Relaxed structures: Co2Cu5Al5

The amount of Pt in Co2Cu5Al5 was varied, by putting it in place of one Co atom (next to 6 Al and 6 Co) in cells of 36 and 24 atoms. In each cell the atoms and the lattice relaxed.

Co2Cu5Al5 (P3m1), spin-polarized, relaxed in PBEsol (Quantum ESPRESSO):
{"group": "P3m1", "cell": {"a": 2.69, "c": 24.018}, "sites": [["Al", "1a", 0, 0, 0.1674], ["Al", "1a", 0, 0, 0.6732], ["Al", "1b", "1/3", "2/3", 0.4196], ["Al", "1c", "2/3", "1/3", 0.5744], ["Al", "1c", "2/3", "1/3", 0.9159], ["Co", "1a", 0, 0, 0.4975], ["Co", "1b", "1/3", "2/3", 0.7504], ["Cu", "1a", 0, 0, 0.3353], ["Cu", "1a", 0, 0, 0.832], ["Cu", "1a", 0, 0, 0.9996], ["Cu", "1b", "1/3", "2/3", 0.0828], ["Cu", "1c", "2/3", "1/3", 0.252]]}

Pt substituting for Co (next to 6 Al and 6 Co) in Co2Cu5Al5 (P3m1), 16.7% Pt, spin-polarized, relaxed in r2SCAN (VASP):
{"group": "P31m", "cell": {"a": 4.703, "c": 24.256}, "sites": [["Al", "1a", 0, 0, 0.3262], ["Al", "1a", 0, 0, 0.8339], ["Al", "2b", "1/3", "2/3", 0.3252], ["Al", "2b", "1/3", "2/3", 0.8334], ["Al", "3c", 0, 0.341, 0.5844], ["Al", "3c", 0, 0.6587, 0.4224], ["Al", "3c", 0, 0.6664, 0.0828], ["Co", "2b", "1/3", "2/3", 0.5026], ["Co", "3c", 0, 0.3319, 0.2482], ["Cu", "1a", 0, 0, 0.1658], ["Cu", "1a", 0, 0, 0.6665], ["Cu", "1a", 0, 0, 0.9998], ["Cu", "2b", "1/3", "2/3", 0.1661], ["Cu", "2b", "1/3", "2/3", 0.6678], ["Cu", "2b", "1/3", "2/3", 0], ["Cu", "3c", 0, 0.3349, 0.9173], ["Cu", "3c", 0, 0.6684, 0.7499], ["Pt", "1a", 0, 0, 0.5031]]}

Pt substituting for Co (next to 6 Al and 6 Co) in Co2Cu5Al5 (P3m1), 16.7% Pt, spin-polarized, relaxed in PBEsol (Quantum ESPRESSO):
{"group": "P31m", "cell": {"a": 4.69, "c": 24.081}, "sites": [["Al", "1a", 0, 0, 0.3255], ["Al", "1a", 0, 0, 0.8342], ["Al", "2b", "1/3", "2/3", 0.3232], ["Al", "2b", "1/3", "2/3", 0.8337], ["Al", "3c", 0, 0.342, 0.5841], ["Al", "3c", 0, 0.6582, 0.4221], ["Al", "3c", 0, 0.6661, 0.0835], ["Co", "2b", "1/3", "2/3", 0.5023], ["Co", "3c", 0, 0.3278, 0.2478], ["Cu", "1a", 0, 0, 0.0003], ["Cu", "1a", 0, 0, 0.1661], ["Cu", "1a", 0, 0, 0.6663], ["Cu", "2b", "1/3", "2/3", 0.0005], ["Cu", "2b", "1/3", "2/3", 0.167], ["Cu", "2b", "1/3", "2/3", 0.6678], ["Cu", "3c", 0, 0.3345, 0.9178], ["Cu", "3c", 0, 0.669, 0.7499], ["Pt", "1a", 0, 0, 0.5031]]}

Pt substituting for Co (next to 6 Al and 6 Co) in Co2Cu5Al5 (P3m1), 25% Pt, spin-polarized, relaxed in r2SCAN (VASP) (doubtful: two programs disagree under PBEsol):
24
Lattice="2.7281 0 0 -1.3641 2.3626 0 0 0 48.515" pbc="T T T"
Cu 0 1.575 1.897
Al 0 0 3.924
Cu 1.364 0.788 5.95
Cu 0 0 7.947
Al 0 1.575 9.939
Pt 0 0 12.055
Al 1.364 0.788 14.166
Al 0 0 16.493
Co 0 1.575 18.361
Cu 0 0 20.349
Al 1.364 0.788 22.359
Cu 0 0 24.363
Cu 0 1.575 26.359
Al 0 0 28.387
Cu 1.364 0.788 30.414
Cu 0 0 32.411
Al 0 1.575 34.429
Co 0 0 36.312
Al 1.364 0.788 38.166
Al 0 0 40.529
Co 0 1.575 42.406
Cu 0 0 44.396
Al 1.364 0.788 46.41
Cu 0 0 48.415

Pt substituting for Co (next to 6 Al and 6 Co) in Co2Cu5Al5 (P3m1), 25% Pt, spin-polarized, relaxed in PBEsol (Quantum ESPRESSO) (doubtful: two programs disagree under PBEsol):
24
Lattice="2.7175 0 0 -1.3587 2.3534 0 0 0 48.1202" pbc="T T T"
Cu 0 1.569 1.847
Al 0 0 3.866
Cu 1.359 0.784 5.884
Cu 0 0 7.87
Al 0 1.569 9.853
Pt 0 0 11.964
Al 1.359 0.784 14.081
Al 0 0 16.419
Co 0 1.569 18.224
Cu 0 0 20.17
Al 1.359 0.784 22.167
Cu 0 0 24.162
Cu 0 1.569 26.145
Al 0 0 28.164
Cu 1.359 0.784 30.183
Cu 0 0 32.17
Al 0 1.569 34.181
Co 0 0 36.037
Al 1.359 0.784 37.868
Al 0 0 40.233
Co 0 1.569 42.049
Cu 0 0 43.992
Al 1.359 0.784 45.99
Cu 0 0 47.984
